Relaxed structures: Mg2Ir3Zn3

In Mg2Ir3Zn3, every Ir atom was replaced by Cu, Pt or Au. Each began in the structure of Mg2Ir3Zn3, and the atoms and the lattice relaxed within its symmetry.

Mg2Ir3Zn3 (Amm2), relaxed in vdW-DF2 (VASP) (doubtful: this method may have relaxed the cell to another structure than the given one):
{"group": "Amm2", "cell": {"a": 2.98, "b": 12.035, "c": 7.412}, "sites": [["Ir", "2b", 0.5, 0, 0.2196], ["Ir", "4e", 0.5, 0.1865, 0.686], ["Mg", "4d", 0, 0.1322, 0.997], ["Zn", "2a", 0, 0, 0.6552], ["Zn", "4d", 0, 0.1564, 0.3761]]}

Mg2Cu3Zn3 (Amm2), relaxed in PBEsol (our DFT code):
{"group": "Amm2", "cell": {"a": 2.741, "b": 11.899, "c": 6.925}, "sites": [["Cu", "2b", 0.5, 0, 0.275], ["Cu", "4e", 0.5, 0.1883, 0.6779], ["Mg", "4d", 0, 0.1214, 0.9964], ["Zn", "2a", 0, 0, 0.6219], ["Zn", "4d", 0, 0.168, 0.3736]]}

Mg2Cu3Zn3 (Amm2), relaxed in vdW-DF2 (VASP) (doubtful: this method may have relaxed the cell to another structure than the given one):
{"group": "Amm2", "cell": {"a": 2.872, "b": 12.26, "c": 7.474}, "sites": [["Cu", "2b", 0.5, 0, 0.2212], ["Cu", "4e", 0.5, 0.1888, 0.6831], ["Mg", "4d", 0, 0.131, 0.9957], ["Zn", "2a", 0, 0, 0.6581], ["Zn", "4d", 0, 0.1547, 0.378]]}

Mg2Pt3Zn3 (Amm2), relaxed in PBEsol (our DFT code):
{"group": "Amm2", "cell": {"a": 2.805, "b": 12.148, "c": 7.117}, "sites": [["Mg", "4d", 0, 0.1247, 0.0011], ["Pt", "2b", 0.5, 0, 0.2549], ["Pt", "4e", 0.5, 0.183, 0.6861], ["Zn", "2a", 0, 0, 0.617], ["Zn", "4d", 0, 0.1681, 0.3733]]}

Mg2Pt3Zn3 (Amm2), relaxed in vdW-DF2 (VASP) (doubtful: this method may have relaxed the cell to another structure than the given one):
{"group": "Amm2", "cell": {"a": 2.935, "b": 12.512, "c": 7.565}, "sites": [["Mg", "4d", 0, 0.1371, 0.9988], ["Pt", "2b", 0.5, 0, 0.2059], ["Pt", "4e", 0.5, 0.1843, 0.6907], ["Zn", "2a", 0, 0, 0.6575], ["Zn", "4d", 0, 0.1539, 0.3752]]}

Mg2Au3Zn3 (Amm2), relaxed in PBEsol (our DFT code):
{"group": "Amm2", "cell": {"a": 2.898, "b": 12.426, "c": 7.299}, "sites": [["Au", "2b", 0.5, 0, 0.2508], ["Au", "4e", 0.5, 0.1852, 0.6866], ["Mg", "4d", 0, 0.1251, 0.9993], ["Zn", "2a", 0, 0, 0.618], ["Zn", "4d", 0, 0.1659, 0.3761]]}

Mg2Au3Zn3 (Amm2), held on the lattice of Mg2Ir3Zn3, relaxed in r2SCAN (our DFT code):
{"group": "Amm2", "cell": {"a": 2.866, "b": 11.835, "c": 7.008}, "sites": [["Au", "2b", 0.5, 0, 0.2508], ["Au", "4e", 0.5, 0.1871, 0.6859], ["Mg", "4d", 0, 0.1229, 0.9966], ["Zn", "2a", 0, 0, 0.6247], ["Zn", "4d", 0, 0.166, 0.3762]]}

Mg2Au3Zn3 (Amm2), held on the lattice of Mg2Ir3Zn3, relaxed in PBEsol (our DFT code):
{"group": "Amm2", "cell": {"a": 2.844, "b": 11.848, "c": 6.991}, "sites": [["Au", "2b", 0.5, 0, 0.2538], ["Au", "4e", 0.5, 0.1869, 0.6854], ["Mg", "4d", 0, 0.1224, 0.9967], ["Zn", "2a", 0, 0, 0.6235], ["Zn", "4d", 0, 0.1667, 0.3757]]}

Mg2Au3Zn3 (Amm2), held on the lattice of Mg2Ir3Zn3, relaxed in vdW-DF2 (VASP) (doubtful: this method may have relaxed the cell to another structure than the given one):
{"group": "Amm2", "cell": {"a": 2.981, "b": 12.034, "c": 7.412}, "sites": [["Au", "2b", 0.5, 0, 0.1958], ["Au", "4e", 0.5, 0.1976, 0.69], ["Mg", "4d", 0, 0.1352, 0.9884], ["Zn", "2a", 0, 0, 0.6648], ["Zn", "4d", 0, 0.1446, 0.3877]]}
